HfV3C4 (C2/m)

This crystal was modelled from HfTi3C4 (C2/m; itself made from HfNbC2 by substitution) by replacing Ti by V.

How was it computed?
We optimised the atoms and lattice with plane-wave r2SCAN in VASP, keeping the symmetry. For comparison we relaxed it with PBE (VASP) and the machine-learned potential PET-OMat-S.

Computing times, on virtual CPUs of a shared server
Method | k-points | One run
r2SCAN (VASP) | 14×14×8 | not given
r2SCAN (GPAW) | 14×14×8 | 18 min on 8 CPUs
PBE (VASP) | 14×14×8 | not given
PET-OMat-S | n/a | under 1 s on 1 CPU
One run is the wall time to compute the 8-atom cell from scratch, at fixed geometry with those k-points, plus any analysis of its bands, orbitals and charges, which differs between methods.

The density of states is a broadened average over interpolated bands, and can be 20% or more from the value at the Fermi level itself. The formation energy's elemental references include diamond-cubic C.

Where are the atoms?
data_HfV3C4
_symmetry_space_group_name_H-M 'C2/m'
_symmetry_Int_Tables_number 12
_cell_length_a 9.998
_cell_length_b 3.022
_cell_length_c 5.28
_cell_angle_alpha 90
_cell_angle_beta 99.93
_cell_angle_gamma 90
loop_
_atom_site_label
_atom_site_fract_x
_atom_site_fract_y
_atom_site_fract_z
C1 0.3717 0 0.111
C2 0.1333 0 0.3621
V1 0.7478 0 0.2378
V2 0 0 0
Hf1 0 0.5 0.5

What does the calculation predict?
Property | Method and value
Formation energy (eV/atom) | r2SCAN gives −0.657, PBE gives −0.546, PET-OMat-S gives −0.534
Volume per atom (Å³) | r2SCAN gives 9.82, PBE gives 9.89, PET-OMat-S gives 9.90
Bulk modulus (GPa) | PET-OMat-S gives 257
Density of states at E_F (states/eV per atom) | r2SCAN gives 0.49, PBE gives 0.51

It has no band gap in r2SCAN, and the states at the Fermi level are mainly V d.

What is known of its stability?
At 0 K, PET-OMat-S finds no imaginary vibration in a supercell of 64 atoms.